Cd4S3Te (Cmmm)

Cd4S3Te was derived from Pb4S3Te (Amm2) by replacing Pb by Cd.

How was it computed?
We optimised the atoms and lattice with plane-wave r2SCAN in VASP, keeping the symmetry. For comparison we relaxed it with PBEsol (VASP) and the machine-learned potential PET-MAD-S 1.6.

Computing times, on virtual CPUs of a shared Intel Xeon server
Method | k-points | One run
r2SCAN (VASP) | 6×4×4 | not given
r2SCAN (GPAW) | 6×4×4 | 14 min on 8 CPUs
PBEsol (VASP) | 6×4×4 | not given
MVS (VASP) | 6×4×4 | not given
SCAN (VASP) | 6×4×4 | not given
M06-HF (VASP) | 4×2×2 | not given
HSE06 (VASP) | 4×2×2 | not given
PET-MAD-S 1.6 | n/a | under 1 s on 1 CPU
One run is the wall time to compute the 8-atom cell from scratch, at fixed geometry with those k-points, plus any analysis of its bands, orbitals and charges, which differs between methods.

A machine-learned potential finds that this structure, once disturbed, distorts and gains at least 51 meV per atom. The formation energy's elemental references include the S8 molecule.

Where are the atoms?
The crystal is orthorhombic (Cmmm). Its primitive cell in fractional coordinates:
a, b, c = 3.977, 6.901, 6.901 Å; α, β, γ = 109.31°, 90°, 90°
S 0.5 0.2325 0.2325
S 0 0.2325 0.7325
S 0 0.7325 0.2325
Te 0.5 0.7325 0.7325
Cd 0 0.9995 0.9995
Cd 0 0.4656 0.4656
Cd 0.5 0.4748 0.9903
Cd 0.5 0.9903 0.4748

What does the calculation predict?
Formation energy (eV/atom): r2SCAN gives −0.576, PBEsol gives −0.413, PET-MAD-S 1.6 gives −0.613
Volume per atom (Å³): r2SCAN gives 22.35, PBEsol gives 21.62, PET-MAD-S 1.6 gives 22.12
Bulk modulus (GPa): PBEsol gives 74, PET-MAD-S 1.6 gives 70
Shear modulus (GPa): PBEsol gives 31, PET-MAD-S 1.6 gives 30
Debye temperature from elasticity (K): PBEsol gives 263, PET-MAD-S 1.6 gives 259

It has no band gap in r2SCAN. M06-HF typically makes a semiconductor's gap 4.5 eV too wide. The hybrid M06-HF in the program VASP disagrees on the band gap, giving 5.03 eV.

What is known of its stability?
At 0 K, PBEsol finds it unstable, with imaginary vibration at the zone centre (down to 43i cm⁻¹).